Computed properties of Gd3La3Ga2O10 (Fmm2)

This crystal was modelled from Eu3La3Ga2O10 (Fmm2; itself made from Eu3AlO5 by substitution) by replacing Eu by Gd.

How was it computed?
The DFT code relaxed the cell in PBEsol, with the DFT code's soft PAW datasets, plane waves to 420 eV, Gaussian smearing of 0.1 eV. That geometry also served for the hybrid HSE06.

Computing times, on virtual CPUs of a shared Intel Xeon (Granite Rapids) server
Method | k-points | One run
PBEsol | 6×6×6 | 93 s on 12 CPUs
HSE06 | 3×3×3 | 2.9 min on 12 CPUs
One run is the wall time to compute the 18-atom cell from scratch, at fixed geometry with those k-points, plus any analysis of its bands, orbitals and charges, which differs between methods.

A machine-learned potential finds that this structure, once disturbed, distorts and gains at least 116 meV per atom. The HSE06 k-mesh misses a band edge, which was reached by a step of 0.28 eV along the PBEsol bands. PBEsol: Without U the 4f levels lie too near the Fermi level. HSE06: An open 4f shell can settle in one of several states, which need not be the lowest. Bulk Gd3La3Ga2O10 was computed with parallel spins. At its relaxed geometry under PBEsol, the lower of two antiparallel starts ends within 15 meV per magnetic atom, so the true order is left open.

Where are the atoms?
The crystal is orthorhombic, Fmm2 (No. 42), with a = 9.124 Å, b = 11.338 Å, c = 10.133 Å. Its sites are O 8d (0.255, 0, 0.2227), 8c (0, 0.3626, 0.3906), 8c (0, 0.1196, 0.1503), 16e (0.159, 0.1317, 0.4450); Ga 8c (0, 0.2697, 0.0420); La 8b (1/4, 1/4, 0.2810), 4a (0, 0, 0.6964); Gd 4a (0, 0, 0.3230), 8d (0.168, 0, 0.0136).

What does the calculation predict?
Method | Band gap (eV) | Formation energy (eV/atom) | Spin moment per atom (μB) | Volume per atom (Å³)
PBEsol | 0.53 | −2.805 | 1.17 | 14.56
HSE06 | 1.41 | n/a | 1.17 | n/a

What is known of its stability?
At 0 K, the machine-learned potential MACE-MPA-0 finds it unstable, with imaginary vibration at the zone centre (down to 148i cm⁻¹).